EuRhTl (Pnma)

The starting structure is that of TmNiSn (Pnma), with Tm replaced by Eu, Sn replaced by Tl, and Ni replaced by Rh.

Method
VASP relaxed the atoms and the lattice in PBE+U, with PBE PAW potentials (Rh_pv, Eu, Tl_d), a 520 eV cutoff, Gaussian smearing of 0.1 eV, U = 6 eV on Eu f and 4×6×3 k-points along the computed cell's own vectors. The spins are collinear and spin–orbit coupling is left out, so no moment has an orbital part. An atom's moment is the part within a sphere round it, so the atoms' moments needn't add up to the cell's. In a test, a search of spin orders like the one below ended with antiparallel spins for three in four known antiferromagnets, and with parallel ones for seven in eight ferromagnets.

Computing times, on virtual CPUs of a shared server
Method | k-points | Work | Runs | Total CPU time
PBE+U (VASP) | 4×6×3 | 1 cell of 12 atoms, relaxed | 18 | 78 h
A total includes any relaxation, mostly from another method's geometry, and further runs for band edges, spin states, other properties or references, whose cells and meshes can differ.

The PBE+U formation energy is against the pure elements, each relaxed by the same method, and has no fitted corrections. In a test on known compounds, such values lay typically 0.05 eV per atom from measured enthalpies, and over 0.18 in one case of ten. It doesn't show whether the crystal is stable against other compounds.

Results
Property | Method and value
Net spin moment of the 12-atom cell | PBE+U gives 28.19 μB
Formation energy | PBE+U gives −0.333 eV/atom
Volume | PBE+U gives 24.43 Å³ per atom

In PBE+U the state given has parallel spins, and no gap or one of under 0.1 eV. Its spins started with sizes of 7 μB on Eu. The crystal was first relaxed from a start with parallel spins, and two other patterns of signs were then tried at that geometry. The first state is the one given. The nearest other had antiparallel spins that cancel, and lay within 1 meV per atom of Eu of it, above or below. So small a difference leaves the true order open. The relaxation kept the symmetry of the atoms and their starting spins. Any distortions of under 0.02 Å were then averaged out.

Structure
The crystal is orthorhombic (Pnma). Its 12-atom cell in extended XYZ format, in Å:
12
Lattice="7.6333 0 0 0 4.4166 0 0 0 8.6973" pbc="T T T"
Rh 1.715 1.104 5.443
Rh 5.531 1.104 7.603
Rh 5.919 3.312 3.254
Rh 2.102 3.312 1.094
Eu 7.443 1.104 1.569
Eu 3.626 1.104 2.78
Eu 0.19 3.312 7.128
Eu 4.007 3.312 5.918
Tl 2.643 1.104 8.11
Tl 6.46 1.104 4.936
Tl 4.99 3.312 0.587
Tl 1.173 3.312 3.762

Spin moments in μB, in the same order of atoms:
PBE+U: −0.10 −0.10 −0.10 −0.10 6.73 6.73 6.73 6.73 0.00 0.00 0.00 0.00